Crystal record: Gd2TcGa (P63cm)

The starting structure is that of Ce2RuAl (P63cm), with Ce replaced by Gd, Ru replaced by Tc, and Al replaced by Ga.

VASP relaxed the atoms and the lattice in PBE+U, with PBE PAW potentials (Ga_d, Tc_pv, Gd), a 520 eV cutoff, Gaussian smearing of 0.1 eV, U = 6 eV on Gd f and 4×4×3 k-points along the computed cell's own vectors. The spins are collinear and spin–orbit coupling is left out, so no moment has an orbital part. An atom's moment is the part within a sphere round it, so the atoms' moments needn't add up to the cell's. In a test, a search of spin orders like the one below ended with antiparallel spins for three in four known antiferromagnets, and with parallel ones for seven in eight ferromagnets.

Computing times, on virtual CPUs of a shared Intel Xeon server
Method | k-points | Work | Runs | Total CPU time
PBE+U (VASP) | 4×4×3 | 1 cell of 24 atoms, relaxed | 6 | 61 h
A total includes any relaxation, mostly from another method's geometry, and further runs for band edges, spin states, other properties or references, whose cells and meshes can differ.

The PBE+U formation energy is against the pure elements, each relaxed by the same method, and has no fitted corrections. In a test on known compounds, such values lay typically 0.05 eV per atom from measured enthalpies, and over 0.18 in one case of ten. It doesn't show whether the crystal is stable against other compounds.

The crystal is hexagonal (P63cm). Its 24-atom cell in POSCAR format:
Gd2TcGa
1.0
8.019 0 0
-4.0095 6.9446 0
0 0 9.7983
Ga Tc Gd
6 6 12
Direct
0.6667 0.3333 0.2796
0.3333 0.6667 0.2796
0.3333 0.6667 0.7796
0.6667 0.3333 0.7796
0 0 0.429
0 0 0.929
0 0.3421 0.3262
0.3421 0 0.3262
0.6579 0.6579 0.3262
0 0.6579 0.8262
0.6579 0 0.8262
0.3421 0.3421 0.8262
0 0.6018 0.4972
0.6018 0 0.4972
0.3982 0.3982 0.4972
0 0.3982 0.9972
0.3982 0 0.9972
0.6018 0.6018 0.9972
0 0.7448 0.1854
0.7448 0 0.1854
0.2552 0.2552 0.1854
0 0.2552 0.6854
0.2552 0 0.6854
0.7448 0.7448 0.6854

Spin moments in μB, in the same order of atoms:
PBE+U: 0.00 0.00 0.00 0.00 −0.02 −0.02 −0.29 −0.29 −0.29 −0.29 −0.29 −0.29 6.98 6.98 6.98 6.98 6.98 6.98 6.99 6.99 6.99 6.99 6.99 6.99

Net spin moment of the 24-atom cell: PBE+U gives 87.11 μB
Formation energy: PBE+U gives −0.179 eV/atom
Volume: PBE+U gives 22.74 Å³ per atom

In PBE+U the state given has parallel spins, and no gap or one of under 0.1 eV. Its spins started with sizes of 7 μB on Gd. The crystal was first relaxed from a start with parallel spins, and two other patterns of signs were then tried at that geometry. The first state is the one given. The nearest other had antiparallel spins that don't cancel, with a net moment of 72.52 μB for this cell, and lay 3 meV per atom of Gd above it. So small a difference leaves the true order open. The relaxation kept the symmetry of the atoms and their starting spins. Any distortions of under 0.02 Å were then averaged out.